Relaxed structures: BiFeO3

Films of BiFeO3 with (11-20) faces were cut to different thicknesses. Each has the bulk's composition, and bare surfaces. The in-plane lattice was held at the bulk's, and all atoms relaxed.

The (11-20) surface of BiFeO3 (R3c), 5.5 Å film, spin-polarized, not the ground state, relaxed in PBEsol:
20
Lattice="7.7167 0.002 0 -0.0101 5.4596 0 0 0 18.2191" pbc="T T F"
O 5.746 1.803 6.905
O 1.68 4.411 6.898
Bi 3.658 2.878 7.138
O 3.596 0.692 7.693
Bi 7.504 3.279 7.672
Fe 1.777 0.342 7.991
Fe 5.42 0.417 7.981
O 7.351 0.125 8.358
O 1.738 2.217 8.362
O 5.122 4.005 8.368
O 5.127 1.276 9.851
O 7.346 2.855 9.861
O 1.733 4.947 9.857
Fe 1.772 3.072 10.228
Fe 5.415 3.147 10.238
Bi 7.509 0.549 10.547
O 3.591 3.422 10.526
Bi 3.663 0.149 11.081
O 1.685 1.681 11.321
O 5.741 4.533 11.314

The (11-20) surface of BiFeO3 (R3c), 8.2 Å film, spin-polarized, not the ground state, relaxed in PBEsol:
30
Lattice="7.7167 0.002 0 -0.0101 5.4596 0 0 0 20.9454" pbc="T T F"
O 5.666 2.008 6.763
O 1.645 4.155 6.834
O 3.554 0.593 7.358
Bi 3.713 2.897 7.561
Fe 1.77 0.233 7.746
Bi 7.677 2.898 7.72
Fe 5.465 0.513 7.783
O 7.418 0.386 7.98
O 1.806 1.949 8.731
O 5.032 4.407 8.846
O 5.117 1.676 9.369
O 1.819 4.729 9.52
O 7.387 3.223 9.965
Bi 7.622 0.187 10.39
Fe 5.479 3.133 10.442
Fe 1.621 3.132 10.503
Bi 3.763 0.186 10.555
O 3.529 3.222 10.981
O 5.677 4.73 11.425
O 1.259 1.675 11.576
O 1.174 4.406 12.099
O 5.665 1.95 12.215
O 3.559 0.385 12.966
Fe 5.628 0.234 13.199
Fe 1.607 0.512 13.162
Bi 3.819 2.897 13.226
Bi 7.571 2.898 13.385
O 7.412 0.595 13.588
O 5.504 4.156 14.112
O 1.808 2.007 14.182

The (11-20) surface of BiFeO3 (R3c), 10.9 Å film, spin-polarized, not the ground state, relaxed in PBEsol (doubtful: the cells may differ in a second way, such as a distortion that only some of them made, so their differences needn't come from the stated change):
40
Lattice="7.7167 0.002 0 -0.0101 5.4596 0 0 0 23.6717" pbc="T T F"
O 5.651 2.029 6.682
O 1.646 4.16 6.826
O 3.565 0.601 7.335
Bi 3.751 2.869 7.599
Fe 1.76 0.23 7.712
Fe 5.508 0.529 7.703
Bi 7.646 2.887 7.697
O 7.44 0.459 7.873
O 1.796 1.941 8.715
O 5.137 4.487 8.836
O 5.075 1.749 9.261
O 1.817 4.773 9.482
O 7.346 3.211 9.915
Bi 3.807 0.133 10.442
Bi 7.621 0.111 10.43
Fe 1.676 3.043 10.44
Fe 5.485 3.124 10.451
O 3.581 3.217 10.831
O 5.707 4.637 11.59
O 1.156 1.608 11.675
O 1.151 4.338 11.996
O 5.712 1.908 12.082
O 3.586 0.488 12.841
Fe 1.681 0.313 13.232
Fe 5.49 0.394 13.22
Bi 7.616 2.841 13.242
Bi 3.802 2.862 13.23
O 7.351 0.482 13.757
O 1.822 2.043 14.19
O 5.07 4.479 14.41
O 5.142 1.758 14.836
O 1.791 4.671 14.956
O 7.435 3.189 15.798
Bi 7.651 0.157 15.975
Fe 1.755 2.96 15.96
Fe 5.503 3.259 15.968
Bi 3.756 0.139 16.073
O 3.56 3.33 16.337
O 1.651 1.43 16.846
O 5.646 4.759 16.989
